Triclinic Mg5Zn7Ge6O24 from first principles

Mg5Zn7Ge6O24 was modelled from Zn2GeO4 (R-3) by replacing 41.7% of the Zn by Mg in an ordered pattern.

How was it computed?
We optimised the atoms and lattice with plane-wave r2SCAN in our DFT code. We then ran the hybrid HSE06 (our DFT code) on the result.

Computing times, on virtual CPUs of a shared AMD EPYC server
Method | k-points | One run
r2SCAN (our DFT code) | 3×3×3 | 2.8 min on 4 CPUs
TASK (VASP) | 3×3×3 | not given
r2SCAN+D3(BJ)-ATM (our DFT code) | 3×3×3 | 97 s on 2 CPUs
HSE06 (our DFT code) | 2×2×2 | 61 s on 4 CPUs
DD-RSH-CAM+SOC (our DFT code) | 2×2×2 | 3.4 min on 16 CPUs
One run is the wall time to compute the 42-atom cell from scratch, at fixed geometry with those k-points, plus any analysis of its bands, orbitals and charges, which differs between methods. One run of DD-RSH-CAM+SOC (our DFT code) leaves out the run for its permittivity.

Where are the atoms?
The crystal is triclinic (P1). Its primitive cell in extended XYZ format, in Å:
42
Lattice="7.1165 4.12 3.177 -7.1149 4.1131 3.1824 -0.0052 -8.2299 3.1755" pbc="T T T"
O 2.346 4.209 3.955
O -4.83 -0.077 3.959
O 2.465 -4.147 3.963
O -2.377 -4.216 5.559
O 4.837 0.066 5.547
O -2.461 4.175 5.56
O 2.286 -1.387 2.382
O 0.052 2.659 2.388
O -2.334 -1.274 2.39
O -2.246 1.407 7.143
O -0.086 -2.641 7.139
O 2.325 1.241 7.14
O 2.119 -1.511 5.703
O 0.244 2.585 5.706
O -2.365 -1.069 5.713
O -2.158 1.531 3.843
O -0.253 -2.615 3.838
O 2.375 1.08 3.841
O -4.776 5.154 4.107
O 6.853 1.57 4.099
O -2.088 -6.7 4.092
O 4.747 -5.133 5.437
O -6.812 -1.548 5.441
O 2.084 6.676 5.439
Mg -5.438 1.757 3.99
Mg 1.194 -5.606 3.99
Mg -1.707 2.383 5.559
Mg -1.211 -2.659 5.559
Mg 2.906 0.287 5.558
Zn 4.253 3.848 3.989
Zn 5.473 -1.774 5.549
Zn -1.185 5.643 5.562
Zn -4.289 -3.86 5.56
Zn 1.714 -2.344 3.975
Zn 1.172 2.65 3.979
Zn -2.896 -0.308 3.981
Ge 1.657 -2.406 7.145
Ge 1.252 2.633 7.148
Ge -2.912 -0.219 7.155
Ge -1.693 2.401 2.389
Ge -1.23 -2.655 2.375
Ge 2.916 0.261 2.384

What does the calculation predict?
Property | r2SCAN | HSE06
Band gap (eV) | 3.29 | 4.56
Formation energy (eV/atom) | −2.065 | n/a
Volume per atom (Å³) | 13.30 | n/a
Mean static permittivity | 6.9 | n/a

In r2SCAN the gap is direct; the valence edge is mainly O p. The hybrid DD-RSH-CAM+SOC in our DFT code disagrees on the band gap, giving 6.91 eV.

What is known of its stability?
At 0 K, r2SCAN finds no imaginary vibration at the zone centre.